Relaxed structures: K2ReF6

In K2ReF6, every K atom was replaced by Na, Rb, Ag or Cs. Each began in the structure of K2ReF6, and the atoms and the lattice relaxed within its symmetry.

K2ReF6 (P-3m1), spin-polarized, relaxed in PBEsol (GPAW):
{"group": "P-3m1", "cell": {"a": 5.841, "c": 4.547}, "sites": [["F", "6i", 0.164, 0.328, 0.7712], ["K", "2d", "1/3", "2/3", 0.2907], ["Re", "1a", 0, 0, 0]]}

K2ReF6 (P-3m1), spin-polarized, relaxed in r2SCAN (VASP):
{"group": "P-3m1", "cell": {"a": 5.85, "c": 4.513}, "sites": [["F", "6i", 0.165, 0.33, 0.7684], ["K", "2d", "1/3", "2/3", 0.2905], ["Re", "1a", 0, 0, 0]]}

Rb2ReF6 (P-3m1), spin-polarized, relaxed in PBEsol (GPAW):
{"group": "P-3m1", "cell": {"a": 6.002, "c": 4.749}, "sites": [["F", "6i", 0.1588, 0.3176, 0.7773], ["Rb", "2d", "1/3", "2/3", 0.2916], ["Re", "1a", 0, 0, 0]]}

Ag2ReF6 (P-3m1), spin-polarized, unstable to distortion according to a learned potential, relaxed in r2SCAN (VASP):
{"group": "P-3m1", "cell": {"a": 5.705, "c": 4.182}, "sites": [["Ag", "2d", "1/3", "2/3", 0.2814], ["F", "6i", 0.1722, 0.3444, 0.7615], ["Re", "1a", 0, 0, 0]]}

Cs2ReF6 (P-3m1), spin-polarized, relaxed in PBEsol (GPAW):
{"group": "P-3m1", "cell": {"a": 6.241, "c": 4.969}, "sites": [["Cs", "2d", "1/3", "2/3", 0.2945], ["F", "6i", 0.1522, 0.3044, 0.7847], ["Re", "1a", 0, 0, 0]]}

Rb2ReF6 (P-3m1), held on the lattice of K2ReF6, spin-polarized, relaxed in PBEsol (GPAW):
{"group": "P-3m1", "cell": {"a": 5.841, "c": 4.548}, "sites": [["F", "6i", 0.1628, 0.3256, 0.7694], ["Rb", "2d", "1/3", "2/3", 0.2861], ["Re", "1a", 0, 0, 0]]}
